Relaxed structures: Sr2HfPbO6

Hydrostatic pressure was applied to Sr2HfPbO6. The atoms and the lattice relaxed at each pressure.

Sr2HfPbO6 (Fm-3m), at 1.5 GPa, relaxed in r2SCAN (VASP):
{"group": "Fm-3m", "cell": {"a": 8.305}, "sites": [["Hf", "4a", 0, 0, 0], ["O", "24e", 0, 0, 0.245], ["Pb", "4b", 0, 0, 0.5], ["Sr", "8c", 0.25, 0.25, 0.25]]}

Sr2HfPbO6 (Fm-3m), at 1.5 GPa, relaxed in PBEsol (VASP):
{"group": "Fm-3m", "cell": {"a": 8.287}, "sites": [["Hf", "4a", 0, 0, 0], ["O", "24e", 0, 0, 0.2448], ["Pb", "4b", 0, 0, 0.5], ["Sr", "8c", 0.25, 0.25, 0.25]]}

Sr2HfPbO6 (Fm-3m), at 3 GPa, relaxed in r2SCAN (VASP):
{"group": "Fm-3m", "cell": {"a": 8.279}, "sites": [["Hf", "4a", 0, 0, 0], ["O", "24e", 0, 0, 0.2451], ["Pb", "4b", 0, 0, 0.5], ["Sr", "8c", 0.25, 0.25, 0.25]]}

Sr2HfPbO6 (Fm-3m), at 3 GPa, relaxed in PBEsol (VASP):
{"group": "Fm-3m", "cell": {"a": 8.261}, "sites": [["Hf", "4a", 0, 0, 0], ["O", "24e", 0, 0, 0.2449], ["Pb", "4b", 0, 0, 0.5], ["Sr", "8c", 0.25, 0.25, 0.25]]}

Sr2HfPbO6 (Fm-3m), at 4.5 GPa, relaxed in r2SCAN (VASP):
{"group": "Fm-3m", "cell": {"a": 8.255}, "sites": [["Hf", "4a", 0, 0, 0], ["O", "24e", 0, 0, 0.2452], ["Pb", "4b", 0, 0, 0.5], ["Sr", "8c", 0.25, 0.25, 0.25]]}

Sr2HfPbO6 (Fm-3m), at 4.5 GPa, relaxed in PBEsol (VASP):
{"group": "Fm-3m", "cell": {"a": 8.236}, "sites": [["Hf", "4a", 0, 0, 0], ["O", "24e", 0, 0, 0.245], ["Pb", "4b", 0, 0, 0.5], ["Sr", "8c", 0.25, 0.25, 0.25]]}
